Relaxed structures: Al3As2Sb

One point defect at a time was put into Al3As2Sb: As vacancy; Al-on-Sb antisite; As-on-Sb antisite. The perfect cell has 30 atoms. Its lattice was held, and the atoms relaxed.

A neutral As vacancy in Al3As2Sb (I-4m2), 30-atom cell, spin-polarized, relaxed in r2SCAN (VASP):
29
Lattice="-8.2725 4.1362 0 -4.1362 -8.2725 0 2.0682 -6.2044 8.7564" pbc="T T T"
Al -8.273 -4.136 0.09
Al -8.28 0.031 0.15
Al -4.129 -0.031 0.15
Al -3.938 -8.061 0.391
Al -4.335 -4.348 0.391
As -8.308 -6.198 1.495
As -8.237 -2.075 1.495
As -4.163 -2.114 1.551
As -8.246 2.114 1.551
Al -2.108 -6.354 2.724
Al -6.165 -6.055 2.724
Al -2.068 -2.068 2.901
Al -10.337 -6.208 2.952
Al -6.208 -2.065 2.952
As -6.159 -8.179 4.179
As -2.113 -4.23 4.179
As -2.038 -8.264 4.326
As -6.235 -4.145 4.326
As -6.204 0 4.313
Al -4.139 -8.262 5.649
Al -8.23 -8.202 5.648
Al -0.042 -4.207 5.648
Al -4.134 -4.147 5.649
Al -8.273 -4.136 5.816
Sb -4.138 -10.377 7.243
Sb -8.27 -10.304 7.243
Sb -4.136 -6.204 7.284
Sb -8.404 -6.256 7.445
Sb 0.131 -6.152 7.445

A neutral As vacancy in Al3As2Sb (I-4m2), 30-atom cell, spin-polarized, relaxed in PBEsol (VASP):
29
Lattice="-8.274 4.1369 0 -4.1369 -8.274 0 2.0685 -6.2055 8.7429" pbc="T T T"
Al -8.274 -4.137 0.08
Al -8.29 0.05 0.144
Al -4.121 -0.05 0.144
Al -3.884 -7.974 0.468
Al -4.39 -4.437 0.468
As -8.31 -6.206 1.483
As -8.238 -2.068 1.483
As -4.171 -2.146 1.542
As -8.24 2.146 1.542
Al -2.147 -6.381 2.658
Al -6.127 -6.03 2.658
Al -2.068 -2.068 2.893
Al -10.336 -6.206 2.956
Al -6.212 -2.068 2.956
As -6.153 -8.159 4.145
As -2.121 -4.252 4.145
As -2.026 -8.253 4.322
As -6.248 -4.158 4.322
As -6.205 0 4.316
Al -4.138 -8.265 5.628
Al -8.217 -8.179 5.635
Al -0.057 -4.232 5.635
Al -4.135 -4.145 5.628
Al -8.274 -4.137 5.838
Sb -4.132 -10.392 7.224
Sb -8.279 -10.292 7.224
Sb -4.137 -6.205 7.268
Sb -8.456 -6.266 7.473
Sb 0.182 -6.145 7.473

A neutral Al-on-Sb antisite in Al3As2Sb (I-4m2), 30-atom cell, spin-polarized, relaxed in r2SCAN (VASP):
{"group": "I-4", "cell": {"a": 9.249, "c": 17.513}, "sites": [["Al", "2b", 0, 0, 0.5], ["Al", "2c", 0, 0.5, 0.25], ["Al", "4e", 0, 0, 0.1589], ["Al", "8g", 0.0933, 0.3123, 0.3466], ["Al", "8g", 0.0966, 0.2977, 0.6581], ["Al", "8g", 0.1003, 0.2985, 0.9993], ["As", "4f", 0, 0.5, 0.5792], ["As", "8g", 0.0984, 0.8016, 0.0784], ["As", "8g", 0.1021, 0.801, 0.4227], ["Sb", "8g", 0.1109, 0.8027, 0.7488]]}

A neutral Al-on-Sb antisite in Al3As2Sb (I-4m2), 30-atom cell, spin-polarized, relaxed in PBEsol (VASP):
{"group": "I-4", "cell": {"a": 9.251, "c": 17.486}, "sites": [["Al", "2b", 0, 0, 0.5], ["Al", "2c", 0, 0.5, 0.25], ["Al", "4e", 0, 0, 0.1592], ["Al", "8g", 0.0927, 0.313, 0.3466], ["Al", "8g", 0.0965, 0.2979, 0.6583], ["Al", "8g", 0.1001, 0.2985, 0.9994], ["As", "4f", 0, 0.5, 0.5791], ["As", "8g", 0.0986, 0.8018, 0.0786], ["As", "8g", 0.1023, 0.8012, 0.4226], ["Sb", "8g", 0.1115, 0.8029, 0.7485]]}

A neutral As-on-Sb antisite in Al3As2Sb (I-4m2), 30-atom cell, relaxed in r2SCAN (VASP):
{"group": "I-4", "cell": {"a": 9.249, "c": 17.513}, "sites": [["Al", "2b", 0, 0, 0.5], ["Al", "4e", 0, 0, 0.1576], ["Al", "8g", 0.0951, 0.3114, 0.3373], ["Al", "8g", 0.0978, 0.2985, 0.6574], ["Al", "8g", 0.1023, 0.2992, 0.9994], ["As", "2c", 0, 0.5, 0.25], ["As", "4f", 0, 0.5, 0.5786], ["As", "8g", 0.0976, 0.798, 0.4201], ["As", "8g", 0.0979, 0.7972, 0.0798], ["Sb", "8g", 0.1045, 0.8004, 0.7501]]}

A neutral As-on-Sb antisite in Al3As2Sb (I-4m2), 30-atom cell, relaxed in PBEsol (VASP):
{"group": "I-4", "cell": {"a": 9.251, "c": 17.486}, "sites": [["Al", "2b", 0, 0, 0.5], ["Al", "4e", 0, 0, 0.1578], ["Al", "8g", 0.0952, 0.3114, 0.3372], ["Al", "8g", 0.0977, 0.2985, 0.6573], ["Al", "8g", 0.1024, 0.2991, 0.9994], ["As", "2c", 0, 0.5, 0.25], ["As", "4f", 0, 0.5, 0.5784], ["As", "8g", 0.0974, 0.7981, 0.42], ["As", "8g", 0.0978, 0.7971, 0.0799], ["Sb", "8g", 0.1045, 0.8002, 0.7501]]}
